Computed properties of SnTiNb2S8 (P3m1)

This crystal was built from SnZrNb2S8 (P3m1; itself made from SnS2 by substitution) by replacing Zr by Ti.

Method
Structure relaxed by PBE+D3(BJ) in a DFT program. Relaxed separately: r2SCAN+D3(BJ)-ATM.

Computing times, on virtual CPUs of a shared Intel Xeon (Granite Rapids) server
Method | k-points | One run
PBE+D3(BJ) | 10×10×1 | 50 s on 1 CPU
r2SCAN+D3(BJ)-ATM | 10×10×1 | 68 s on 1 CPU
One run is the wall time to compute the 12-atom cell from scratch, at fixed geometry with those k-points, plus any analysis of its bands, orbitals and charges, which differs between methods.

The density of states is a broadened average over interpolated bands, and can be 20% or more from the value at the Fermi level itself. The formation energy's elemental references include the S8 molecule.

Properties
Property | PBE+D3(BJ) | r2SCAN+D3(BJ)-ATM
Formation energy (eV/atom) | −1.031 | −1.142
Volume per atom (Å³) | 19.38 | 20.44
Density of states within 0.4 eV of E_F (states/eV per atom) | 0.36 | 0.35

It has no band gap in PBE+D3(BJ), and the states at the Fermi level are mainly Nb d and S p. The tight-binding model GFN1-xTB disagrees on the density of states within 0.4 eV of E_F, giving 0.78 states/eV per atom.

Structure
The crystal is trigonal (P3m1). Its primitive cell in POSCAR format:
SnTiNb2S8
1.0
-1.7144 2.9694 0
-1.7144 -2.9694 0
0 0 22.8361
S Ti Nb Sn
8 1 2 1
Direct
0.3333 0.6667 0.0695
0.6667 0.3333 0.1927
0.3333 0.6667 0.3155
0.6667 0.3333 0.4321
0.3333 0.6667 0.5641
0.6667 0.3333 0.6808
0.3333 0.6667 0.8127
0.6667 0.3333 0.9326
0 0 0.254
0 0 0.498
0 0 0.7468
0 0 0.0012